Computed properties of Ga8AsP3Sb4 (C2)

This crystal was derived from Al2AsSb (I-42d) by replacing 75% of the As by P in an ordered pattern, then replacing Al by Ga.

How was it computed?
r2SCAN: meta-GGA DFT (VASP), gave the structure
HSE06: hybrid DFT (VASP), at the r2SCAN geometry

Computing times, on virtual CPUs of a shared Intel Xeon server
Method | k-points | One run
r2SCAN (VASP) | 4×4×3 | 3.6 min on 6 CPUs
LAK (VASP) | 4×4×3 | 14 min on 2 CPUs
HSE06 (VASP) | 2×2×2 | 3.2 min on 16 CPUs
PBE0-1/3 (VASP) | 2×2×2 | 3.5 min on 16 CPUs
One run is the wall time to compute the 16-atom cell from scratch, at fixed geometry with those k-points, plus any analysis of its bands, orbitals and charges, which differs between methods.

Spin-orbit coupling is left out of the properties listed below, though the crystal holds Sb. The formation energy's elemental references include orthorhombic P.

Where are the atoms?
data_Ga8AsP3Sb4
_symmetry_space_group_name_H-M 'C2'
_symmetry_Int_Tables_number 5
_cell_length_a 8.238
_cell_length_b 11.555
_cell_length_c 8.24
_cell_angle_alpha 90
_cell_angle_beta 90
_cell_angle_gamma 90
loop_
_atom_site_label
_atom_site_fract_x
_atom_site_fract_y
_atom_site_fract_z
Ga1 0.0192 0.6274 0.2381
Ga2 0.0188 0.125 0.7312
Ga3 0.2682 0.376 0.5173
Ga4 0.263 0.8716 0.0201
P1 0.2499 0.2501 0.7467
As1 0 0.4999 0
P2 0 0.0002 0.5
Sb1 0.25 0.2499 0.2507
Sb2 0 0.0001 0
Sb3 0 0.4996 0.5

What is known of its stability?
At 0 K, the machine-learned potential PET-OMAD-S finds no imaginary vibration at the zone centre.

What does the calculation predict?
Property | Method and value
Band gap (eV) | r2SCAN gives 1.02, HSE06 gives 1.44
Formation energy (eV/atom) | r2SCAN gives −0.332
Volume per atom (Å³) | r2SCAN gives 24.51
Harmonic-mean electron mass (m_e) | r2SCAN gives 0.070

In r2SCAN the gap is direct; the valence edge is mainly Sb p, P p and Ga p; the conduction edge is mainly Ga s, Sb s and P s. PBE0-1/3 typically makes a semiconductor's gap 1.1 eV too wide. The hybrid PBE0-1/3 in the program VASP disagrees on the band gap, giving 2.60 eV. PBEsol in the program VASP disagrees on the band gap, giving 0.60 eV.